Relaxed structures: Zn2SeTe

Biaxial strain was applied to Zn2SeTe in the (0001) plane. Positive strain is tensile. Indices refer to the conventional cell of the ordered crystal (R3m). On the cubic axes of the simpler crystal in which Se and Te aren't told apart, (0001) is of the type {111}. The atoms and the rest of the lattice relaxed, so that the only stress is the imposed one.

Zn2SeTe (R3m), -1% biaxial strain in the (0001) plane, relaxed in PBE (VASP):
{"group": "R3m", "cell": {"a": 4.178, "c": 20.77}, "sites": [["Se", "3a", 0, 0, 0.1249], ["Te", "3a", 0, 0, 0.624], ["Zn", "3a", 0, 0, 0.0057], ["Zn", "3a", 0, 0, 0.4954]]}

Zn2SeTe (R3m), -2% biaxial strain in the (0001) plane, relaxed in PBE (VASP):
{"group": "R3m", "cell": {"a": 4.136, "c": 20.897}, "sites": [["Se", "3a", 0, 0, 0.8754], ["Te", "3a", 0, 0, 0.3765], ["Zn", "3a", 0, 0, 0.5042], ["Zn", "3a", 0, 0, 0.9938]]}

Zn2SeTe (R3m), -3% biaxial strain in the (0001) plane, relaxed in PBE (VASP):
{"group": "R3m", "cell": {"a": 4.093, "c": 21.026}, "sites": [["Se", "3a", 0, 0, 0.1242], ["Te", "3a", 0, 0, 0.623], ["Zn", "3a", 0, 0, 0.0067], ["Zn", "3a", 0, 0, 0.4962]]}

Zn2SeTe (R3m), -3% biaxial strain in the (0001) plane, other dimensions held, relaxed in PBE (VASP):
{"group": "R3m", "cell": {"a": 4.093, "c": 20.646}, "sites": [["Se", "3a", 0, 0, 0.1247], ["Te", "3a", 0, 0, 0.6233], ["Zn", "3a", 0, 0, 0.0063], ["Zn", "3a", 0, 0, 0.4957]]}
